Relaxed structures: BaPbOsO6

One point defect at a time was put into BaPbOsO6: O interstitial; H interstitial. The perfect cell has 27 atoms. Its lattice was held, and the atoms relaxed.

BaPbOsO6 (P312), relaxed in PBEsol (VASP):
{"group": "P312", "cell": {"a": 5.674, "c": 5.391}, "sites": [["Ba", "1a", 0, 0, 0], ["O", "6l", 0.3973, 0.0561, 0.6995], ["Os", "1f", "2/3", "1/3", 0.5], ["Pb", "1d", "1/3", "2/3", 0.5]]}

A neutral O interstitial in BaPbOsO6 (P312), 27-atom cell, relaxed in PBEsol (VASP):
28
Lattice="-2.8371 -4.914 5.3907 5.6741 0 5.3907 -2.8371 4.914 5.3907" pbc="T T T"
O -0.57 -1.639 3.374
O -1.631 1.804 3.672
O 2.138 0.11 3.832
O -2.447 -1.134 5.377
Ba -0.124 0.141 5.355
Ba -2.844 4.488 5.44
O 1.221 1.875 6.785
O -1.569 2.764 6.843
O 3.485 0.217 6.907
O 0.747 -2.146 7.111
O -1.627 -3.494 7.156
Pb -2.873 -1.665 7.438
O -1.643 0.243 7.614
Os 2.744 1.558 7.835
Pb 0.053 3.362 8.014
Os -0.083 -3.28 8.229
Os -2.695 1.655 8.196
Pb 2.817 -1.67 8.709
O 1.736 0.314 8.799
O 1.818 2.949 9.047
O 1.446 -3.371 9.316
O -0.952 -2.088 9.251
O -3.619 0.59 9.295
O -1.252 2.09 9.349
Ba -0.125 0.162 10.731
O 0.65 -1.964 12.204
O 1.832 1.626 12.203
O -2.096 0.217 12.431

A neutral H interstitial in BaPbOsO6 (P312), 27-atom cell, relaxed in PBEsol (VASP):
28
Lattice="-2.8371 -4.914 5.3907 5.6741 0 5.3907 -2.8371 4.914 5.3907" pbc="T T T"
O -1.234 1.717 3.608
O -0.764 -1.932 3.776
O 2.165 0.286 3.841
Ba 0.036 -0.008 5.335
O 3.58 0.185 6.992
O -2.003 0.386 6.952
O 1.324 1.626 6.978
O -2.012 3.062 6.988
O -1.481 -3.266 7.053
O 0.791 -1.841 7.158
Pb -2.804 -1.574 7.964
Pb 0.068 3.363 8.01
Pb 2.864 -1.711 8.14
Os 2.835 1.537 8.05
Os -2.769 1.695 8.053
Os -0.008 -3.198 8.21
O 2.194 3.072 8.943
O -3.493 0.291 9.117
O -1.215 1.78 9.124
O -0.908 -1.915 9.244
O 2.142 0.301 9.204
O 1.509 -3.043 9.435
Ba -5.596 -0.019 10.712
Ba -0.077 0.155 10.755
H 1.053 -2.525 11.175
O 0.871 -2.049 12.042
O 1.312 1.7 12.391
O -1.898 0.436 12.576
